Computed properties of YTi3N4 (P63/mmc)

This crystal was modelled from YHf3N4 (P63/mmc) by replacing Hf by Ti.

Method
r2SCAN: meta-GGA DFT, gave the structure
PBEsol: plane-wave DFT, relaxed for itself
PET-OMAD-S: machine-learned potential, relaxed for itself

Computing times, on virtual CPUs of a shared AMD EPYC server
Method | k-points | One run
r2SCAN | 12×12×2 | 51 s on 1 CPU
PBEsol | 12×12×2 | 33 s on 1 CPU
r2SCAN+SOC | 12×12×2 | 59 s on 2 CPUs
PET-OMAD-S | n/a | under 1 s on 1 CPU
PBEsol+DMFT (w2dynamics) | 12×12×2 | not given
One run is the wall time to compute the 16-atom cell from scratch, at fixed geometry with those k-points, plus any analysis of its bands, orbitals and charges, which differs between methods. DMFT's k-points and times are for primitive cells, which can have fewer atoms, and one run covers its bands and all the iterations of its loop.

The density of states is a broadened average over interpolated bands, and can be 20% or more from the value at the Fermi level itself.

Structure
The crystal is hexagonal (P63/mmc). Its primitive cell in POSCAR format:
YTi3N4
1.0
3.0798 0 0
-1.5399 2.6672 0
0 0 20.4671
N Y Ti
8 2 6
Direct
0 0 0.1738
0 0 0.8262
0 0 0.6738
0 0 0.3262
0.3333 0.6667 0.0584
0.6667 0.3333 0.9416
0.6667 0.3333 0.5584
0.3333 0.6667 0.4416
0.3333 0.6667 0.25
0.6667 0.3333 0.75
0 0 0
0 0 0.5
0.3333 0.6667 0.6177
0.6667 0.3333 0.3823
0.6667 0.3333 0.1177
0.3333 0.6667 0.8823

Properties
Formation energy (eV/atom): r2SCAN gives −1.855, PBEsol gives −1.822, PET-OMAD-S gives −1.874
Volume per atom (Å³): r2SCAN gives 10.51, PBEsol gives 10.28, PET-OMAD-S gives 10.29
Bulk modulus (GPa): r2SCAN gives 254, PBEsol gives 258, PET-OMAD-S gives 233
Density of states within 0.4 eV of E_F (states/eV per atom): r2SCAN gives 0.37, PBEsol gives 0.37
Shear modulus (GPa): r2SCAN gives 174, PBEsol gives 175, PET-OMAD-S gives 144
Debye temperature from elasticity (K): r2SCAN gives 830, PBEsol gives 831, PET-OMAD-S gives 756
Highest phonon at Γ (cm⁻¹): PBEsol gives 610, PET-OMAD-S gives 609

It has no band gap in r2SCAN, and the states at the Fermi level are mainly Ti d. Dynamical mean-field theory (PBEsol+DMFT in w2dynamics; U = 4.6 eV and J = 0.57 eV on Ti d; a static U of 6 eV on N p) describes the paramagnet at 600 K. Such results depend on U and J, and some true Mott insulators stay metals. The paramagnet is a Fermi liquid. It has a mass enhancement of 1.2 and no large unscreened d moment.

Stability
At 0 K, PBEsol finds no imaginary vibration at the zone centre.